Relaxed structures: LaRu2Si2

One point defect at a time was put into LaRu2Si2: Si vacancy; Ru vacancy; Si-on-Ru antisite. The perfect cell has 25 atoms. Its lattice was held, and the atoms relaxed.

A neutral Ru vacancy in LaRu2Si2 (I4/mmm), 25-atom cell, relaxed in PBE (GPAW):
{"group": "I-4", "cell": {"a": 9.487, "c": 9.998}, "sites": [["La", "2a", 0, 0, 0], ["La", "8g", 0.0992, 0.3017, 0.5039], ["Ru", "2c", 0, 0.5, 0.25], ["Ru", "8g", 0.1015, 0.8031, 0.7503], ["Ru", "8g", 0.1019, 0.7993, 0.2503], ["Si", "4e", 0, 0, 0.364], ["Si", "8g", 0.0971, 0.3059, 0.8513], ["Si", "8g", 0.0974, 0.3017, 0.136]]}

A neutral Si-on-Ru antisite in LaRu2Si2 (I4/mmm), 25-atom cell, relaxed in PBE (GPAW):
{"group": "I-4", "cell": {"a": 9.487, "c": 9.998}, "sites": [["La", "2a", 0, 0, 0], ["La", "8g", 0.0987, 0.2993, 0.5], ["Ru", "2c", 0, 0.5, 0.25], ["Ru", "8g", 0.0986, 0.7953, 0.7505], ["Ru", "8g", 0.0997, 0.8008, 0.249], ["Si", "2d", 0, 0.5, 0.75], ["Si", "4e", 0, 0, 0.3633], ["Si", "8g", 0.1005, 0.3002, 0.1369], ["Si", "8g", 0.1032, 0.2942, 0.8718]]}
